Relaxed structures: TiTaAl2

In TiTaAl2, one Al atom in 18 (next to 6 Al, 2 Ta and 4 Ti) was replaced by Ge, Cd or Sn. All runs used one cell of 36 atoms, in which the atoms and the lattice relaxed.

Ge substituting for Al (next to 6 Al, 2 Ta and 4 Ti) in TiTaAl2 (P2/m), 1 in 18, relaxed in PBE:
{"group": "P2/m", "cell": {"a": 8.335, "b": 8.615, "c": 9.439, "beta": 115.34}, "sites": [["Al", "1b", 0, 0.5, 0], ["Al", "2i", 0, 0.1661, 0], ["Al", "2k", 0, 0.3336, 0.5], ["Al", "2m", 0.3312, 0, 0.1657], ["Al", "2n", 0.3335, 0.5, 0.6663], ["Al", "4o", 0.332, 0.3334, 0.1674], ["Al", "4o", 0.3365, 0.1679, 0.6686], ["Ge", "1c", 0, 0, 0.5], ["Ta", "1g", 0.5, 0, 0.5], ["Ta", "2l", 0.5, 0.3327, 0.5], ["Ta", "2m", 0.1668, 0, 0.8313], ["Ta", "4o", 0.1676, 0.3346, 0.8347], ["Ti", "1e", 0.5, 0.5, 0], ["Ti", "2j", 0.5, 0.1666, 0], ["Ti", "2n", 0.164, 0.5, 0.3328], ["Ti", "4o", 0.1658, 0.1662, 0.3358]]}

Cd substituting for Al (next to 6 Al, 2 Ta and 4 Ti) in TiTaAl2 (P2/m), 1 in 18, relaxed in PBE:
{"group": "P2/m", "cell": {"a": 8.389, "b": 8.594, "c": 9.494, "beta": 115.53}, "sites": [["Al", "1b", 0, 0.5, 0], ["Al", "2i", 0, 0.1654, 0], ["Al", "2k", 0, 0.3373, 0.5], ["Al", "2m", 0.3328, 0, 0.1678], ["Al", "2n", 0.3345, 0.5, 0.6672], ["Al", "4o", 0.3327, 0.3335, 0.1643], ["Al", "4o", 0.3387, 0.169, 0.6697], ["Cd", "1c", 0, 0, 0.5], ["Ta", "1g", 0.5, 0, 0.5], ["Ta", "2l", 0.5, 0.334, 0.5], ["Ta", "2m", 0.1735, 0, 0.841], ["Ta", "4o", 0.1648, 0.3327, 0.831], ["Ti", "1e", 0.5, 0.5, 0], ["Ti", "2j", 0.5, 0.1655, 0], ["Ti", "2n", 0.1698, 0.5, 0.3338], ["Ti", "4o", 0.1714, 0.1703, 0.332]]}

Sn substituting for Al (next to 6 Al, 2 Ta and 4 Ti) in TiTaAl2 (P2/m), 1 in 18, relaxed in PBE:
{"group": "P2/m", "cell": {"a": 8.345, "b": 8.649, "c": 9.487, "beta": 115.26}, "sites": [["Al", "1b", 0, 0.5, 0], ["Al", "2i", 0, 0.1661, 0], ["Al", "2k", 0, 0.3399, 0.5], ["Al", "2m", 0.3324, 0, 0.1673], ["Al", "2n", 0.3339, 0.5, 0.6664], ["Al", "4o", 0.332, 0.3339, 0.1656], ["Al", "4o", 0.3414, 0.1705, 0.6712], ["Sn", "1c", 0, 0, 0.5], ["Ta", "1g", 0.5, 0, 0.5], ["Ta", "2l", 0.5, 0.3335, 0.5], ["Ta", "2m", 0.1724, 0, 0.8387], ["Ta", "4o", 0.1667, 0.3344, 0.8334], ["Ti", "1e", 0.5, 0.5, 0], ["Ti", "2j", 0.5, 0.1661, 0], ["Ti", "2n", 0.1662, 0.5, 0.3324], ["Ti", "4o", 0.1694, 0.1696, 0.3338]]}
